Relaxed structures: AgAlS2

A uniaxial stress strained AgAlS2 along [001]. Positive strain is tensile. The atoms and the rest of the lattice relaxed, so that the only stress is the imposed one.

AgAlS2 (I-42d), relaxed in vdW-DF-C09 (SIESTA):
{"group": "I-42d", "cell": {"a": 5.715, "c": 10.324}, "sites": [["Ag", "4a", 0, 0, 0], ["Al", "4b", 0, 0, 0.5], ["S", "8d", 0.2124, 0.25, 0.625]]}

AgAlS2 (I-42d), -2% uniaxial strain along [001], relaxed in r2SCAN (our DFT code):
{"group": "I-42d", "cell": {"a": 5.776, "c": 10.138}, "sites": [["Ag", "4a", 0, 0, 0], ["Al", "4b", 0, 0, 0.5], ["S", "8d", 0.2047, 0.25, 0.625]]}

AgAlS2 (I-42d), -2% uniaxial strain along [001], relaxed in PBEsol (our DFT code):
{"group": "I-42d", "cell": {"a": 5.673, "c": 10.241}, "sites": [["Ag", "4a", 0, 0, 0], ["Al", "4b", 0, 0, 0.5], ["S", "8d", 0.2127, 0.25, 0.625]]}

AgAlS2 (I-42d), -2% uniaxial strain along [001], relaxed in vdW-DF-C09 (SIESTA):
{"group": "I-42d", "cell": {"a": 5.762, "c": 10.113}, "sites": [["Ag", "4a", 0, 0, 0], ["Al", "4b", 0, 0, 0.5], ["S", "8d", 0.2122, 0.25, 0.625]]}

AgAlS2 (I-42d), -1% uniaxial strain along [001], relaxed in r2SCAN (our DFT code):
{"group": "I-42d", "cell": {"a": 5.753, "c": 10.241}, "sites": [["Ag", "4a", 0, 0, 0], ["Al", "4b", 0, 0, 0.5], ["S", "8d", 0.2048, 0.25, 0.625]]}

AgAlS2 (I-42d), -1% uniaxial strain along [001], relaxed in PBEsol (our DFT code):
{"group": "I-42d", "cell": {"a": 5.65, "c": 10.345}, "sites": [["Ag", "4a", 0, 0, 0], ["Al", "4b", 0, 0, 0.5], ["S", "8d", 0.2128, 0.25, 0.625]]}

AgAlS2 (I-42d), -1% uniaxial strain along [001], relaxed in vdW-DF-C09 (SIESTA):
{"group": "I-42d", "cell": {"a": 5.739, "c": 10.216}, "sites": [["Ag", "4a", 0, 0, 0], ["Al", "4b", 0, 0, 0.5], ["S", "8d", 0.2123, 0.25, 0.625]]}

AgAlS2 (I-42d), +1% uniaxial strain along [001], relaxed in r2SCAN (our DFT code):
{"group": "I-42d", "cell": {"a": 5.707, "c": 10.448}, "sites": [["Ag", "4a", 0, 0, 0], ["Al", "4b", 0, 0, 0.5], ["S", "8d", 0.2049, 0.25, 0.625]]}

AgAlS2 (I-42d), +1% uniaxial strain along [001], relaxed in PBEsol (our DFT code):
{"group": "I-42d", "cell": {"a": 5.605, "c": 10.554}, "sites": [["Ag", "4a", 0, 0, 0], ["Al", "4b", 0, 0, 0.5], ["S", "8d", 0.2129, 0.25, 0.625]]}

AgAlS2 (I-42d), +1% uniaxial strain along [001], relaxed in vdW-DF-C09 (SIESTA):
{"group": "I-42d", "cell": {"a": 5.692, "c": 10.423}, "sites": [["Ag", "4a", 0, 0, 0], ["Al", "4b", 0, 0, 0.5], ["S", "8d", 0.2125, 0.25, 0.625]]}

AgAlS2 (I-42d), +2% uniaxial strain along [001], relaxed in r2SCAN (our DFT code):
{"group": "I-42d", "cell": {"a": 5.685, "c": 10.552}, "sites": [["Ag", "4a", 0, 0, 0], ["Al", "4b", 0, 0, 0.5], ["S", "8d", 0.205, 0.25, 0.625]]}

AgAlS2 (I-42d), +2% uniaxial strain along [001], relaxed in PBEsol (our DFT code):
{"group": "I-42d", "cell": {"a": 5.582, "c": 10.659}, "sites": [["Ag", "4a", 0, 0, 0], ["Al", "4b", 0, 0, 0.5], ["S", "8d", 0.2129, 0.25, 0.625]]}

AgAlS2 (I-42d), +2% uniaxial strain along [001], relaxed in vdW-DF-C09 (SIESTA):
{"group": "I-42d", "cell": {"a": 5.669, "c": 10.526}, "sites": [["Ag", "4a", 0, 0, 0], ["Al", "4b", 0, 0, 0.5], ["S", "8d", 0.2126, 0.25, 0.625]]}

AgAlS2 (I-42d), +2% uniaxial strain along [001], other dimensions held, relaxed in r2SCAN (our DFT code):
{"group": "I-42d", "cell": {"a": 5.73, "c": 10.552}, "sites": [["Ag", "4a", 0, 0, 0], ["Al", "4b", 0, 0, 0.5], ["S", "8d", 0.2038, 0.25, 0.625]]}

AgAlS2 (I-42d), +2% uniaxial strain along [001], other dimensions held, relaxed in PBEsol (our DFT code):
{"group": "I-42d", "cell": {"a": 5.627, "c": 10.659}, "sites": [["Ag", "4a", 0, 0, 0], ["Al", "4b", 0, 0, 0.5], ["S", "8d", 0.2121, 0.25, 0.625]]}

AgAlS2 (I-42d), +2% uniaxial strain along [001], other dimensions held, relaxed in vdW-DF-C09 (SIESTA):
{"group": "I-42d", "cell": {"a": 5.716, "c": 10.526}, "sites": [["Ag", "4a", 0, 0, 0], ["Al", "4b", 0, 0, 0.5], ["S", "8d", 0.2118, 0.25, 0.625]]}
